Computed properties of PdNi3 (Pmmm)

The starting structure is that of Ni (Fm-3m), with 1/4 of the Ni replaced by Pd in one ordered arrangement.

Method
PBEsol: plane-wave DFT (VASP), gave the structure
MACE-MPA-0: machine-learned potential, relaxed for itself

Computing times, on virtual CPUs of a shared server
Method | k-points | One run
PBEsol (VASP) | 14×10×7 | 1.9 min on 2 CPUs
MACE-MPA-0 | n/a | under 1 s on 1 CPU
One run is the wall time to compute the 4-atom cell from scratch, at fixed geometry with those k-points, plus any analysis of its bands, orbitals and charges, which differs between methods.

The density of states is a broadened average over interpolated bands, and can be 20% or more from the value at the Fermi level itself. Bulk PdNi3 was computed with parallel spins. At its relaxed geometry under PBEsol, the lower of two antiparallel starts ends about 35 meV per magnetic atom higher, and no other order was tried.

Structure
The crystal is orthorhombic (Pmmm). Its primitive cell in POSCAR format:
PdNi3
1.0
2.5742 0 0
0 3.4874 0
0 0 5.1358
Ni Pd
3 1
Direct
0 0 0.733
0 0 0.267
0.5 0.5 0.5
0.5 0.5 0

Properties
Formation energy (eV/atom): PBEsol gives 0.040, MACE-MPA-0 gives 0.038
Spin moment per atom (μB): PBEsol gives 0.55
Volume per atom (Å³): PBEsol gives 11.53, MACE-MPA-0 gives 12.14
Bulk modulus (GPa): PBEsol gives 217, MACE-MPA-0 gives 189
Density of states at E_F (states/eV per atom): PBEsol gives 1.65
Shear modulus (GPa): PBEsol gives 87, MACE-MPA-0 gives 77
Debye temperature from elasticity (K): PBEsol gives 433, MACE-MPA-0 gives 410
Highest phonon at Γ (cm⁻¹): PBEsol gives 273, MACE-MPA-0 gives 243

It has no band gap in PBEsol, and the states at the Fermi level are mainly Ni d.

Experiment
The measured saturation moment per atom is 0.59 μB (quoted by Singh, 2002; on samples of about this composition whose sites are disordered; it includes the orbital moment), while PBEsol gives 0.55 μB.

Stability
At 0 K, PBEsol finds no imaginary vibration at the zone centre. In PBEsol it is unstable against its elements.